Relaxed structures: In3GaSe3S

One point defect at a time was put into In3GaSe3S: Ga-on-S antisite; Se-on-S antisite; Ga vacancy. The perfect cell has 32 atoms. Its lattice was held, and the atoms relaxed.

A neutral Ga-on-S antisite in In3GaSe3S (P3m1), 32-atom cell, spin-polarized, relaxed in PBE+D3(BJ):
{"group": "P3m1", "cell": {"a": 7.856, "c": 16.347}, "sites": [["Ga", "1a", 0, 0, 0.9212], ["Ga", "1c", "2/3", "1/3", 0.1983], ["Ga", "3d", 0.5009, 0.0018, 0.921], ["In", "1a", 0, 0, 0.082], ["In", "1b", "1/3", "2/3", 0.4081], ["In", "1b", "1/3", "2/3", 0.5808], ["In", "3d", 0.3327, 0.1663, 0.4107], ["In", "3d", 0.3342, 0.1671, 0.5813], ["In", "3d", 0.5084, 0.0168, 0.0839], ["S", "3d", 0.1675, 0.3349, 0.1507], ["Se", "1a", 0, 0, 0.3282], ["Se", "1a", 0, 0, 0.6629], ["Se", "1c", "2/3", "1/3", 0.8515], ["Se", "3d", 0.1659, 0.3318, 0.853], ["Se", "3d", 0.5, 0, 0.6636], ["Se", "3d", 0.5026, 0.0052, 0.3249]]}

A neutral Se-on-S antisite in In3GaSe3S (P3m1), 32-atom cell, relaxed in PBE+D3(BJ):
{"group": "P3m1", "cell": {"a": 7.856, "c": 16.347}, "sites": [["Ga", "1a", 0, 0, 0.919], ["Ga", "3d", 0.0009, 0.5004, 0.9184], ["In", "1a", 0, 0, 0.0798], ["In", "1b", "1/3", "2/3", 0.4159], ["In", "1b", "1/3", "2/3", 0.5858], ["In", "3d", 0.0032, 0.5016, 0.0789], ["In", "3d", 0.3329, 0.1664, 0.4141], ["In", "3d", 0.3332, 0.1666, 0.5844], ["S", "3d", 0.1668, 0.3336, 0.1502], ["Se", "1a", 0, 0, 0.3318], ["Se", "1a", 0, 0, 0.6668], ["Se", "1c", "2/3", "1/3", 0.1598], ["Se", "1c", "2/3", "1/3", 0.8512], ["Se", "3d", 0.0017, 0.5008, 0.333], ["Se", "3d", 0.1664, 0.3328, 0.8505], ["Se", "3d", 0.5005, 0.001, 0.6672]]}

A neutral Ga vacancy in In3GaSe3S (P3m1), 32-atom cell, spin-polarized, relaxed in PBE+D3(BJ):
{"group": "P3m1", "cell": {"a": 7.856, "c": 16.347}, "sites": [["Ga", "3d", 0.3365, 0.1682, 0.9205], ["In", "1b", "1/3", "2/3", 0.015], ["In", "1c", "2/3", "1/3", 0.4167], ["In", "1c", "2/3", "1/3", 0.5877], ["In", "3d", 0.1669, 0.3337, 0.5875], ["In", "3d", 0.1672, 0.3345, 0.4156], ["In", "3d", 0.3305, 0.1653, 0.0822], ["S", "1a", 0, 0, 0.1547], ["S", "3d", 0.0354, 0.5177, 0.1294], ["Se", "1a", 0, 0, 0.8554], ["Se", "1b", "1/3", "2/3", 0.3323], ["Se", "1b", "1/3", "2/3", 0.6706], ["Se", "3d", 0.0272, 0.5136, 0.8769], ["Se", "3d", 0.3337, 0.1668, 0.6703], ["Se", "3d", 0.3345, 0.1673, 0.3335]]}
